Crystal record: Sn4Te4SeS (P2/m)

This crystal was built from Sn2Te2Se (R-3m) by replacing 50% of the Se by S in an ordered pattern.

r2SCAN+rVV10: meta-GGA DFT (our DFT code), gave the structure
HSE06: hybrid DFT (our DFT code), at the r2SCAN+rVV10 geometry
rVV10: plane-wave DFT (our DFT code), relaxed for itself
LDA: plane-wave DFT (VASP), at the r2SCAN+rVV10 geometry

Computing times, on virtual CPUs of a shared AMD EPYC server
Method | k-points | One run
r2SCAN+rVV10 (our DFT code) | 10×6×4 | 2.3 min on 2 CPUs
rVV10 (our DFT code) | 10×6×4 | 82 s on 2 CPUs
LDA (VASP) | 10×6×4 | not given
r2SCAN (our DFT code) | 10×6×4 | 2.1 min on 4 CPUs
HSE06 (our DFT code) | 10×6×4 | 3.3 min on 12 CPUs
One run is the wall time to compute the 10-atom cell from scratch, at fixed geometry with those k-points, plus any analysis of its bands, orbitals and charges, which differs between methods.

The formation energy's elemental references include the S8 molecule. HSE06 tends to make a metal's bands too wide and its moments too large, so a GGA is often nearer to measurement. The density of states is a broadened average over interpolated bands, and can be 20% or more from the value at the Fermi level itself.

The crystal is monoclinic (P2/m). Its primitive cell in POSCAR format:
Sn4Te4SeS
1.0
-2.0721 -3.589 0
-6.2322 3.5982 -0.0369
2.0381 -1.1767 -9.8047
S Se Sn Te
1 1 4 4
Direct
0 0 0
0.5 0.5 0
0.5 0.1062 0.8308
0 0.6102 0.8248
0.5 0.8938 0.1692
0 0.3898 0.1752
0 0.7809 0.3412
0.5 0.2781 0.3449
0 0.2191 0.6588
0.5 0.7219 0.6551

Property | Method and value
Formation energy (eV/atom) | r2SCAN+rVV10 gives −0.298, rVV10 gives −0.273
Volume per atom (Å³) | r2SCAN+rVV10 gives 29.28, rVV10 gives 30.56
Bulk modulus (GPa) | rVV10 gives 38
Density of states within 0.4 eV of E_F (states/eV per atom) | r2SCAN+rVV10 gives 0.42, HSE06 gives 0.37, rVV10 gives 0.52, LDA gives 0.47
Shear modulus (GPa) | rVV10 gives 8

It has no band gap in r2SCAN+rVV10, and the states at the Fermi level are mainly Te p and Sn s. It has none in HSE06 either. VdW-DF2 in the program VASP disagrees on the volume per atom, giving 34.16 Å³.

At 0 K, r2SCAN+rVV10 finds no imaginary vibration at the zone centre.